In2GaAlSb3P (P1)

In2GaAlSb3P was built from In2GaAlP4 (I-4; itself made from InP by substitution) by replacing 75% of the P by Sb in an ordered pattern.

Method
The geometry is from r2SCAN (our DFT code, 500 eV cutoff). Single-point runs followed with the hybrid HSE06 (our DFT code). Values from PBEsol (our DFT code) follow a separate relaxation.

Computing times, on virtual CPUs of a shared AMD EPYC server
Method | k-points | One run
r2SCAN (our DFT code) | 6×6×6 | 3.6 min on 1 CPU
PBEsol (our DFT code) | 6×6×6 | 2.3 min on 1 CPU
TASK (VASP) | 6×6×6 | not given
HISS+SOC (our DFT code) | 4×4×4 | 11 min on 8 CPUs
HSE06 (our DFT code) | 4×4×4 | 86 s on 2 CPUs
One run is the wall time to compute the 8-atom cell from scratch, at fixed geometry with those k-points, plus any analysis of its bands, orbitals and charges, which differs between methods.

Spin-orbit coupling is left out of the properties listed below, though the crystal holds Sb. The formation energy's elemental references include orthorhombic P.

Properties
Property | r2SCAN | HSE06 | PBEsol
Band gap (eV) | 0.66 | 0.93 | 0.25
Formation energy (eV/atom) | −0.282 | n/a | −0.136
Volume per atom (Å³) | 29.43 | n/a | 29.04
Bulk modulus (GPa) | n/a | n/a | 53

In r2SCAN the gap is direct; the valence edge is mainly Sb p.

Stability
At 0 K, r2SCAN finds no imaginary vibration at the zone centre. Its r2SCAN energy of mixing from In2GaAlP4 and In2GaAlSb4 in the I-4 structure is +27 meV/atom.

Structure
The crystal is triclinic (P1). Its primitive cell in POSCAR format:
In2GaAlSb3P
1.0
-3.0958 3.1237 6.1561
3.0971 -3.0657 6.1276
3.0962 3.0662 -6.1269
Al Sb P Ga In
1 3 1 1 2
Direct
0.9876 0.9903 0.9607
0.3763 0.3514 0.4786
0.1003 0.6234 0.9743
0.6491 0.1239 0.0232
0.8744 0.8976 0.5211
0.7621 0.226 0.5027
0.5215 0.5244 0.0364
0.2287 0.7631 0.5029